Relaxed structures: BaBiO3

A uniaxial stress strained BaBiO3 along [010]. Positive strain is tensile. The atoms and the rest of the lattice relaxed, so that the only stress is the imposed one.

BaBiO3 (C2/m), -1% uniaxial strain along [010], relaxed in r2SCAN:
{"group": "C2/m", "cell": {"a": 10.661, "b": 6.089, "c": 6.231, "beta": 125.35}, "sites": [["Ba", "4i", 0.2485, 0, 0.7428], ["Bi", "2a", 0, 0, 0], ["Bi", "2d", 0, 0.5, 0.5], ["O", "4i", 0.2393, 0.5, 0.8116], ["O", "8j", 0.04, 0.2569, 0.3021]]}

BaBiO3 (C2/m), -1% uniaxial strain along [010], relaxed in PBE:
{"group": "C2/m", "cell": {"a": 10.757, "b": 6.153, "c": 6.282, "beta": 125.25}, "sites": [["Ba", "4i", 0.2485, 0, 0.7402], ["Bi", "2a", 0, 0, 0], ["Bi", "2d", 0, 0.5, 0.5], ["O", "4i", 0.2401, 0.5, 0.8196], ["O", "8j", 0.0448, 0.2558, 0.3058]]}

BaBiO3 (C2/m), -0.5% uniaxial strain along [010], relaxed in r2SCAN:
{"group": "C2/m", "cell": {"a": 10.651, "b": 6.119, "c": 6.219, "beta": 125.34}, "sites": [["Ba", "4i", 0.2487, 0, 0.7427], ["Bi", "2a", 0, 0, 0], ["Bi", "2d", 0, 0.5, 0.5], ["O", "4i", 0.2394, 0.5, 0.8116], ["O", "8j", 0.0398, 0.2573, 0.3016]]}

BaBiO3 (C2/m), -0.5% uniaxial strain along [010], relaxed in PBE:
{"group": "C2/m", "cell": {"a": 10.746, "b": 6.184, "c": 6.271, "beta": 125.25}, "sites": [["Ba", "4i", 0.2487, 0, 0.74], ["Bi", "2a", 0, 0, 0], ["Bi", "2d", 0, 0.5, 0.5], ["O", "4i", 0.2402, 0.5, 0.8197], ["O", "8j", 0.0447, 0.2562, 0.3054]]}

BaBiO3 (C2/m), +0.5% uniaxial strain along [010], relaxed in r2SCAN:
{"group": "C2/m", "cell": {"a": 10.632, "b": 6.181, "c": 6.196, "beta": 125.33}, "sites": [["Ba", "4i", 0.2491, 0, 0.7423], ["Bi", "2a", 0, 0, 0], ["Bi", "2d", 0, 0.5, 0.5], ["O", "4i", 0.2396, 0.5, 0.8115], ["O", "8j", 0.0395, 0.2581, 0.3007]]}

BaBiO3 (C2/m), +0.5% uniaxial strain along [010], relaxed in PBE:
{"group": "C2/m", "cell": {"a": 10.727, "b": 6.246, "c": 6.249, "beta": 125.25}, "sites": [["Ba", "4i", 0.249, 0, 0.7395], ["Bi", "2a", 0, 0, 0], ["Bi", "2d", 0, 0.5, 0.5], ["O", "4i", 0.2404, 0.5, 0.8199], ["O", "8j", 0.0445, 0.2569, 0.3047]]}

BaBiO3 (C2/m), +1% uniaxial strain along [010], relaxed in r2SCAN:
{"group": "C2/m", "cell": {"a": 10.623, "b": 6.212, "c": 6.184, "beta": 125.32}, "sites": [["Ba", "4i", 0.2493, 0, 0.7422], ["Bi", "2a", 0, 0, 0], ["Bi", "2d", 0, 0.5, 0.5], ["O", "4i", 0.2396, 0.5, 0.8114], ["O", "8j", 0.0393, 0.2586, 0.3002]]}

BaBiO3 (C2/m), +1% uniaxial strain along [010], relaxed in PBE:
{"group": "C2/m", "cell": {"a": 10.717, "b": 6.277, "c": 6.238, "beta": 125.24}, "sites": [["Ba", "4i", 0.2492, 0, 0.7393], ["Bi", "2a", 0, 0, 0], ["Bi", "2d", 0, 0.5, 0.5], ["O", "4i", 0.2404, 0.5, 0.82], ["O", "8j", 0.0444, 0.2573, 0.3044]]}

BaBiO3 (C2/m), +1% uniaxial strain along [010], other dimensions held, relaxed in r2SCAN:
{"group": "C2/m", "cell": {"a": 10.641, "b": 6.212, "c": 6.207, "beta": 125.34}, "sites": [["Ba", "4i", 0.2491, 0, 0.7421], ["Bi", "2a", 0, 0, 0], ["Bi", "2d", 0, 0.5, 0.5], ["O", "4i", 0.2395, 0.5, 0.8113], ["O", "8j", 0.0393, 0.2584, 0.3005]]}

BaBiO3 (C2/m), +1% uniaxial strain along [010], other dimensions held, relaxed in PBE:
{"group": "C2/m", "cell": {"a": 10.736, "b": 6.277, "c": 6.26, "beta": 125.25}, "sites": [["Ba", "4i", 0.249, 0, 0.7392], ["Bi", "2a", 0, 0, 0], ["Bi", "2d", 0, 0.5, 0.5], ["O", "4i", 0.2403, 0.5, 0.8199], ["O", "8j", 0.0444, 0.2571, 0.3046]]}
